Relaxed structures: SnMoS4

In SnMoS4, every Mo atom was replaced by W or Re. Each began in the structure of SnMoS4, and the atoms and the lattice relaxed within its symmetry.

SnMoS4 (Cm), relaxed in LDA (VASP):
{"group": "Cm", "cell": {"a": 11.184, "b": 3.321, "c": 6.238, "beta": 100.74}, "sites": [["Mo", "2a", 0.494, 0, 0.4916], ["S", "2a", 0.1341, 0, 0.6777], ["S", "2a", 0.1418, 0.5, 0.2569], ["S", "2a", 0.3602, 0, 0.1537], ["S", "2a", 0.3621, 0.5, 0.5909], ["Sn", "2a", 0.0058, 0, 0.9952]]}

SnMoS4 (Cm), relaxed in r2SCAN+rVV10+SOC (our DFT code):
{"group": "Cm", "cell": {"a": 11.932, "b": 3.376, "c": 6.192, "beta": 98.86}, "sites": [["Mo", "2a", 0.4924, 0, 0.4938], ["S", "2a", 0.1245, 0, 0.6773], ["S", "2a", 0.1338, 0.5, 0.2466], ["S", "2a", 0.3685, 0.5, 0.5976], ["S", "2a", 0.3703, 0, 0.1472], ["Sn", "2a", 0.0084, 0, 0.0036]]}

SnMoS4 (Cm), relaxed in SCAN+rVV10 (VASP):
{"group": "Cm", "cell": {"a": 11.881, "b": 3.373, "c": 6.23, "beta": 97.71}, "sites": [["Mo", "2a", 0.4896, 0, 0.4914], ["S", "2a", 0.1219, 0, 0.6697], ["S", "2a", 0.1355, 0.5, 0.248], ["S", "2a", 0.3668, 0.5, 0.5995], ["S", "2a", 0.3717, 0, 0.1501], ["Sn", "2a", 0.0126, 0, 0.0072]]}

SnWS4 (Cm), relaxed in LDA (VASP):
{"group": "Cm", "cell": {"a": 11.347, "b": 3.312, "c": 6.293, "beta": 100.6}, "sites": [["S", "2a", 0.1325, 0, 0.6745], ["S", "2a", 0.1399, 0.5, 0.2587], ["S", "2a", 0.3618, 0, 0.1559], ["S", "2a", 0.3635, 0.5, 0.5911], ["Sn", "2a", 0.0063, 0, 0.9962], ["W", "2a", 0.494, 0, 0.4896]]}

SnWS4 (Cm), relaxed in r2SCAN+rVV10+SOC (our DFT code):
{"group": "Cm", "cell": {"a": 12.126, "b": 3.363, "c": 6.245, "beta": 99.94}, "sites": [["S", "2a", 0.1277, 0, 0.4058], ["S", "2a", 0.13, 0.5, 0.8466], ["S", "2a", 0.3698, 0, 0.7517], ["S", "2a", 0.3745, 0.5, 0.3226], ["Sn", "2a", 0.4967, 0.5, 0.9998], ["W", "2a", 0.0034, 0.5, 0.5074]]}

SnWS4 (Cm), relaxed in SCAN+rVV10 (VASP):
{"group": "Cm", "cell": {"a": 12.077, "b": 3.363, "c": 6.274, "beta": 100.06}, "sites": [["S", "2a", 0.1254, 0, 0.6748], ["S", "2a", 0.1307, 0.5, 0.2519], ["S", "2a", 0.3696, 0, 0.1551], ["S", "2a", 0.3723, 0.5, 0.5918], ["Sn", "2a", 0.004, 0, 0.0013], ["W", "2a", 0.4961, 0, 0.491]]}

SnWS4 (Cm), relaxed in optB88-vdW (CP2K):
{"group": "Cm", "cell": {"a": 11.899, "b": 3.421, "c": 6.562, "beta": 99.88}, "sites": [["S", "2a", 0.1254, 0, 0.6606], ["S", "2a", 0.1363, 0.5, 0.266], ["S", "2a", 0.3658, 0, 0.1655], ["S", "2a", 0.3676, 0.5, 0.5868], ["Sn", "2a", 0.0124, 0, 0.0039], ["W", "2a", 0.4905, 0, 0.4832]]}

SnReS4 (Cm), relaxed in rVV10 (our DFT code):
{"group": "Cm", "cell": {"a": 12.03, "b": 3.362, "c": 6.409, "beta": 102.08}, "sites": [["Re", "2a", 0.4995, 0, 0.4874], ["S", "2a", 0.1281, 0, 0.682], ["S", "2a", 0.1331, 0.5, 0.2575], ["S", "2a", 0.3636, 0, 0.1528], ["S", "2a", 0.3747, 0.5, 0.5888], ["Sn", "2a", 0.4991, 0.5, 0.9973]]}

SnReS4 (Cm), relaxed in LDA (VASP):
{"group": "Cm", "cell": {"a": 11.526, "b": 3.253, "c": 6.23, "beta": 101.74}, "sites": [["Re", "2a", 0.4984, 0, 0.4879], ["S", "2a", 0.1306, 0, 0.6832], ["S", "2a", 0.1375, 0.5, 0.2564], ["S", "2a", 0.3606, 0, 0.1493], ["S", "2a", 0.3703, 0.5, 0.5934], ["Sn", "2a", 0.0006, 0, 0.9959]]}

SnReS4 (Cm), relaxed in r2SCAN+rVV10+SOC (our DFT code):
{"group": "Cm", "cell": {"a": 12.201, "b": 3.294, "c": 6.199, "beta": 101.29}, "sites": [["Re", "2a", 0.0003, 0.5, 0.5093], ["S", "2a", 0.1227, 0, 0.4045], ["S", "2a", 0.1315, 0.5, 0.8522], ["S", "2a", 0.3708, 0, 0.7525], ["S", "2a", 0.3759, 0.5, 0.314], ["Sn", "2a", 0.0007, 0, 0.0015]]}

SnReS4 (Cm), relaxed in SCAN+rVV10 (VASP):
{"group": "Cm", "cell": {"a": 12.186, "b": 3.289, "c": 6.207, "beta": 101.49}, "sites": [["Re", "2a", 0.4999, 0, 0.5097], ["S", "2a", 0.1221, 0, 0.4063], ["S", "2a", 0.1318, 0.5, 0.8511], ["S", "2a", 0.3708, 0, 0.7511], ["S", "2a", 0.3759, 0.5, 0.3148], ["Sn", "2a", 0.0015, 0, 0.001]]}

SnReS4 (Cm), relaxed in optB88-vdW (CP2K):
{"group": "Cm", "cell": {"a": 12.006, "b": 3.36, "c": 6.413, "beta": 101.95}, "sites": [["Re", "2a", 0.4996, 0, 0.4866], ["S", "2a", 0.1281, 0, 0.6786], ["S", "2a", 0.1333, 0.5, 0.2602], ["S", "2a", 0.3633, 0, 0.157], ["S", "2a", 0.3748, 0.5, 0.5867], ["Sn", "2a", 0.4989, 0.5, 0.997]]}
